Crystal record: K2H2OS (Pm)

K2H2OS was derived from Na2H2OS (Pm; itself made from NaOH by substitution) by replacing Na by K.

The geometry is from PBEsol (VASP, 520 eV cutoff) under symmetry constraints. Single-point runs followed with the hybrid HSE06@PBE (GPAW).

Computing times, on virtual CPUs of a shared server
Method | k-points | One run
PBEsol (VASP) | 6×6×4 | not given
HSE06@PBE (GPAW) | 4×3×2 | 67 s on 2 CPUs
One run is the wall time to compute the 6-atom cell from scratch, at fixed geometry with those k-points, plus any analysis of its bands, orbitals and charges, which differs between methods.

The formation energy's elemental references include the S8 molecule.

The crystal is monoclinic (Pm). Its primitive cell in extended XYZ format, in Å:
6
Lattice="3.9426 0 0.2336 0 4.3087 0 -1.5114 0 6.67" pbc="T T T"
H -0.664 0 4.255
H -0.182 2.154 2.634
O -0.533 0 5.224
K 0.733 0 1.001
K 1.4 2.154 5.193
S 2.596 2.154 2.171

Band gap (eV): PBEsol gives 3.13, HSE06@PBE gives 4.62
Formation energy (eV/atom): PBEsol gives −1.055
Volume per atom (Å³): PBEsol gives 19.14
Harmonic-mean electron mass (m_e): PBEsol gives 0.446

In PBEsol the gap is direct; the valence edge is mainly O p; the conduction edge is mainly S s and K s. The machine-learned potential MACE-MPA-0 has no result, as it relaxes the parent to another structure.